Relaxed structures: BaMnPbBi

A uniaxial stress strained BaMnPbBi along [001]. Positive strain is tensile. Indices refer to the conventional cell of the ordered crystal (Imm2). On the tetragonal axes of the simpler crystal in which Pb and Bi aren't told apart, [001] is of the type <001>. The atoms and the rest of the lattice relaxed, so that the only stress is the imposed one.

BaMnPbBi (Imm2), spin-polarized, unstable to distortion according to a learned potential, relaxed in PBE (VASP):
{"group": "Imm2", "cell": {"a": 4.559, "b": 4.655, "c": 24.893}, "sites": [["Ba", "2b", 0, 0.5, 0.1243], ["Ba", "2b", 0, 0.5, 0.8766], ["Bi", "2a", 0, 0, 0.4926], ["Bi", "2b", 0, 0.5, 0.3154], ["Mn", "2a", 0, 0, 0.2492], ["Mn", "2a", 0, 0, 0.7476], ["Pb", "2a", 0, 0, 0.0104], ["Pb", "2b", 0, 0.5, 0.6838]]}

BaMnPbBi (Imm2), +1.2% uniaxial strain along [001], spin-polarized, relaxed in PBE (VASP):
{"group": "Imm2", "cell": {"a": 4.541, "b": 4.636, "c": 25.192}, "sites": [["Ba", "2a", 0, 0, 0.1241], ["Ba", "2a", 0, 0, 0.8769], ["Bi", "2a", 0, 0, 0.3154], ["Bi", "2b", 0, 0.5, 0.4921], ["Mn", "2b", 0, 0.5, 0.2493], ["Mn", "2b", 0, 0.5, 0.7476], ["Pb", "2a", 0, 0, 0.6838], ["Pb", "2b", 0, 0.5, 0.0108]]}

BaMnPbBi (Imm2), +2.4% uniaxial strain along [001], spin-polarized, relaxed in PBE (VASP):
{"group": "Imm2", "cell": {"a": 4.524, "b": 4.617, "c": 25.491}, "sites": [["Ba", "2a", 0, 0, 0.1238], ["Ba", "2a", 0, 0, 0.8771], ["Bi", "2a", 0, 0, 0.3153], ["Bi", "2b", 0, 0.5, 0.4915], ["Mn", "2b", 0, 0.5, 0.2494], ["Mn", "2b", 0, 0.5, 0.7478], ["Pb", "2a", 0, 0, 0.6838], ["Pb", "2b", 0, 0.5, 0.0112]]}

BaMnPbBi (Imm2), +3.6% uniaxial strain along [001], spin-polarized, relaxed in PBE (VASP):
{"group": "Imm2", "cell": {"a": 4.504, "b": 4.602, "c": 25.79}, "sites": [["Ba", "2a", 0, 0, 0.1236], ["Ba", "2a", 0, 0, 0.8773], ["Bi", "2a", 0, 0, 0.3151], ["Bi", "2b", 0, 0.5, 0.4903], ["Mn", "2b", 0, 0.5, 0.2496], ["Mn", "2b", 0, 0.5, 0.7478], ["Pb", "2a", 0, 0, 0.6838], ["Pb", "2b", 0, 0.5, 0.0125]]}

BaMnPbBi (Imm2), +3.6% uniaxial strain along [001], other dimensions held, spin-polarized, relaxed in PBE (VASP):
{"group": "Imm2", "cell": {"a": 4.559, "b": 4.655, "c": 25.79}, "sites": [["Ba", "2b", 0, 0.5, 0.1246], ["Ba", "2b", 0, 0.5, 0.8765], ["Bi", "2a", 0, 0, 0.4914], ["Bi", "2b", 0, 0.5, 0.3146], ["Mn", "2a", 0, 0, 0.2494], ["Mn", "2a", 0, 0, 0.7478], ["Pb", "2a", 0, 0, 0.0109], ["Pb", "2b", 0, 0.5, 0.6847]]}
